Relaxed structures: TaNbN2

A uniaxial stress strained TaNbN2 along [1-100]. Positive strain is tensile. The atoms and the rest of the lattice relaxed, so that the only stress is the imposed one.

TaNbN2 (P-6m2), +1.2% uniaxial strain along [1-100], relaxed in PBE (VASP):
{"group": "Amm2", "cell": {"a": 5.775, "b": 2.946, "c": 5.181}, "sites": [["N", "4c", 0.2512, 0, 0.6665], ["Nb", "2a", 0, 0, 0.3336], ["Ta", "2b", 0.5, 0, 0.3335]]}

TaNbN2 (P-6m2), +2.4% uniaxial strain along [1-100], relaxed in PBE (VASP):
{"group": "Amm2", "cell": {"a": 5.766, "b": 2.937, "c": 5.243}, "sites": [["N", "4c", 0.2513, 0, 0.6664], ["Nb", "2a", 0, 0, 0.3338], ["Ta", "2b", 0.5, 0, 0.3335]]}

TaNbN2 (P-6m2), +3.6% uniaxial strain along [1-100], relaxed in PBE (VASP):
{"group": "Amm2", "cell": {"a": 5.757, "b": 2.929, "c": 5.304}, "sites": [["N", "4c", 0.2513, 0, 0.6663], ["Nb", "2a", 0, 0, 0.3338], ["Ta", "2b", 0.5, 0, 0.3336]]}

TaNbN2 (P-6m2), +3.6% uniaxial strain along [1-100], other dimensions held, relaxed in PBE (VASP):
{"group": "Amm2", "cell": {"a": 5.784, "b": 2.956, "c": 5.304}, "sites": [["N", "4c", 0.2515, 0, 0.6665], ["Nb", "2a", 0, 0, 0.3336], ["Ta", "2b", 0.5, 0, 0.3334]]}
